Relaxed structures: TaNi2Al2Ge

In TaNi2Al2Ge, every Ni atom was replaced by Ru, Ag or Pt. Each began in the structure of TaNi2Al2Ge, and the atoms and the lattice relaxed within its symmetry.

TaNi2Al2Ge (I4/mmm), relaxed in HISS+SOC:
{"group": "I4/mmm", "cell": {"a": 3.976, "c": 19.925}, "sites": [["Al", "2a", 0, 0, 0], ["Al", "2b", 0, 0, 0.5], ["Al", "4e", 0, 0, 0.1449], ["Ge", "4e", 0, 0, 0.3513], ["Ni", "8g", 0, 0.5, 0.0743], ["Ta", "4d", 0, 0.5, 0.25]]}

TaRu2Al2Ge (I4/mmm), relaxed in PBEsol:
{"group": "I4/mmm", "cell": {"a": 4.21, "c": 19.174}, "sites": [["Al", "2a", 0, 0, 0], ["Al", "2b", 0, 0, 0.5], ["Al", "4e", 0, 0, 0.1491], ["Ge", "4e", 0, 0, 0.3483], ["Ru", "8g", 0, 0.5, 0.0795], ["Ta", "4d", 0, 0.5, 0.25]]}

TaRu2Al2Ge (I4/mmm), relaxed in HISS+SOC:
{"group": "I4/mmm", "cell": {"a": 4.198, "c": 19.111}, "sites": [["Al", "2a", 0, 0, 0], ["Al", "2b", 0, 0, 0.5], ["Al", "4e", 0, 0, 0.147], ["Ge", "4e", 0, 0, 0.3503], ["Ru", "8g", 0, 0.5, 0.0794], ["Ta", "4d", 0, 0.5, 0.25]]}

TaRu2Al2Ge (I4/mmm), relaxed in HSE06:
{"group": "I4/mmm", "cell": {"a": 4.21, "c": 19.209}, "sites": [["Al", "2a", 0, 0, 0], ["Al", "2b", 0, 0, 0.5], ["Al", "4e", 0, 0, 0.1473], ["Ge", "4e", 0, 0, 0.35], ["Ru", "8g", 0, 0.5, 0.0792], ["Ta", "4d", 0, 0.5, 0.25]]}

TaAg2Al2Ge (I4/mmm), unstable to distortion according to a learned potential, relaxed in PBEsol:
{"group": "I4/mmm", "cell": {"a": 3.969, "c": 25.203}, "sites": [["Ag", "8g", 0, 0.5, 0.0791], ["Al", "2a", 0, 0, 0], ["Al", "2b", 0, 0, 0.5], ["Al", "4e", 0, 0, 0.1652], ["Ge", "4e", 0, 0, 0.3284], ["Ta", "4d", 0, 0.5, 0.25]]}

TaAg2Al2Ge (I4/mmm), unstable to distortion according to a learned potential, relaxed in HISS+SOC:
{"group": "I4/mmm", "cell": {"a": 3.967, "c": 25.893}, "sites": [["Ag", "8g", 0, 0.5, 0.0802], ["Al", "2a", 0, 0, 0], ["Al", "2b", 0, 0, 0.5], ["Al", "4e", 0, 0, 0.1671], ["Ge", "4e", 0, 0, 0.3261], ["Ta", "4d", 0, 0.5, 0.25]]}

TaAg2Al2Ge (I4/mmm), unstable to distortion according to a learned potential, relaxed in HSE06:
{"group": "I4/mmm", "cell": {"a": 3.979, "c": 25.889}, "sites": [["Ag", "8g", 0, 0.5, 0.08], ["Al", "2a", 0, 0, 0], ["Al", "2b", 0, 0, 0.5], ["Al", "4e", 0, 0, 0.1668], ["Ge", "4e", 0, 0, 0.3265], ["Ta", "4d", 0, 0.5, 0.25]]}

TaPt2Al2Ge (I4/mmm), unstable to distortion according to a learned potential, relaxed in PBEsol:
{"group": "I4/mmm", "cell": {"a": 4.01, "c": 22.542}, "sites": [["Al", "2a", 0, 0, 0], ["Al", "2b", 0, 0, 0.5], ["Al", "4e", 0, 0, 0.1557], ["Ge", "4e", 0, 0, 0.3354], ["Pt", "8g", 0, 0.5, 0.0768], ["Ta", "4d", 0, 0.5, 0.25]]}

TaPt2Al2Ge (I4/mmm), unstable to distortion according to a learned potential, relaxed in HISS+SOC:
{"group": "I4/mmm", "cell": {"a": 3.99, "c": 22.627}, "sites": [["Al", "2a", 0, 0, 0], ["Al", "2b", 0, 0, 0.5], ["Al", "4e", 0, 0, 0.1553], ["Ge", "4e", 0, 0, 0.3355], ["Pt", "8g", 0, 0.5, 0.0768], ["Ta", "4d", 0, 0.5, 0.25]]}

TaPt2Al2Ge (I4/mmm), unstable to distortion according to a learned potential, relaxed in HSE06:
{"group": "I4/mmm", "cell": {"a": 4.034, "c": 22.437}, "sites": [["Al", "2a", 0, 0, 0], ["Al", "2b", 0, 0, 0.5], ["Al", "4e", 0, 0, 0.1548], ["Ge", "4e", 0, 0, 0.336], ["Pt", "8g", 0, 0.5, 0.0766], ["Ta", "4d", 0, 0.5, 0.25]]}

TaAg2Al2Ge (I4/mmm), held on the lattice of TaNi2Al2Ge, relaxed in r2SCAN:
{"group": "I4/mmm", "cell": {"a": 3.999, "c": 19.976}, "sites": [["Ag", "8g", 0, 0.5, 0.0789], ["Al", "2a", 0, 0, 0], ["Al", "2b", 0, 0, 0.5], ["Al", "4e", 0, 0, 0.1611], ["Ge", "4e", 0, 0, 0.3344], ["Ta", "4d", 0, 0.5, 0.25]]}

TaAg2Al2Ge (I4/mmm), held on the lattice of TaNi2Al2Ge, relaxed in PBEsol:
{"group": "I4/mmm", "cell": {"a": 3.993, "c": 19.923}, "sites": [["Ag", "8g", 0, 0.5, 0.079], ["Al", "2a", 0, 0, 0], ["Al", "2b", 0, 0, 0.5], ["Al", "4e", 0, 0, 0.1613], ["Ge", "4e", 0, 0, 0.3345], ["Ta", "4d", 0, 0.5, 0.25]]}

TaAg2Al2Ge (I4/mmm), held on the lattice of TaNi2Al2Ge, relaxed in HISS+SOC:
{"group": "I4/mmm", "cell": {"a": 3.976, "c": 19.927}, "sites": [["Ag", "8g", 0, 0.5, 0.0791], ["Al", "2a", 0, 0, 0], ["Al", "2b", 0, 0, 0.5], ["Al", "4e", 0, 0, 0.1615], ["Ge", "4e", 0, 0, 0.3339], ["Ta", "4d", 0, 0.5, 0.25]]}

TaAg2Al2Ge (I4/mmm), held on the lattice of TaNi2Al2Ge, relaxed in HSE06:
{"group": "I4/mmm", "cell": {"a": 3.992, "c": 20.038}, "sites": [["Ag", "8g", 0, 0.5, 0.079], ["Al", "2a", 0, 0, 0], ["Al", "2b", 0, 0, 0.5], ["Al", "4e", 0, 0, 0.1614], ["Ge", "4e", 0, 0, 0.3342], ["Ta", "4d", 0, 0.5, 0.25]]}
